Ta2W3CN4 (Cm)

This crystal was modelled from Ta2Nb3CN4 (Cm; itself made from NbN by substitution) by replacing Nb by W.

How was it computed?
Quantum ESPRESSO relaxed the cell in PBEsol, with GBRV 1.5 ultrasoft PBEsol pseudopotentials, cutoffs of 50 Ry for the orbitals and 400 Ry for the density, and Gaussian smearing of 0.1 eV. A copy was also relaxed with the machine-learned potential PET-MAD-S 1.6.

Computing times, on virtual CPUs of a shared server
Method | k-points | One run
PBEsol (Quantum ESPRESSO) | 11×11×3 | 4.3 min on 8 CPUs
r2SCAN+rVV10 (VASP) | 11×11×3 | not given
PET-MAD-S 1.6 | n/a | under 1 s on 1 CPU
One run is the wall time to compute the 10-atom cell from scratch, at fixed geometry with those k-points, plus any analysis of its bands, orbitals and charges, which differs between methods.

The density of states is a broadened average over interpolated bands, and can be 20% or more from the value at the Fermi level itself. The formation energy's elemental references include diamond-cubic C.

Where are the atoms?
The crystal is monoclinic (Cm). Its primitive cell in POSCAR format:
Ta2W3CN4
1.0
-3.7928 -1.4469 0.0162
-3.7928 1.4469 0.0162
3.0615 0 -9.4172
C N W Ta
1 4 3 2
Direct
0.399 0.399 0.9331
0.2007 0.2007 0.1329
0.9992 0.9992 0.3319
0.8005 0.8005 0.5331
0.601 0.601 0.7355
0.4985 0.4985 0.1641
0.9006 0.9006 0.7696
0.7008 0.7008 0.9666
0.2984 0.2984 0.3648
0.1013 0.1013 0.5685

What does the calculation predict?
Property | PBEsol | PET-MAD-S 1.6
Formation energy (eV/atom) | −0.749 | −0.656
Volume per atom (Å³) | 10.32 | 10.47
Bulk modulus (GPa) | n/a | 296
Density of states at E_F (states/eV per atom) | 0.35 | n/a

It has no band gap in PBEsol, and the states at the Fermi level are mainly W d and Ta d.

What is known of its stability?
At 0 K, PET-MAD-S 1.6 finds no imaginary vibration in a supercell of 40 atoms.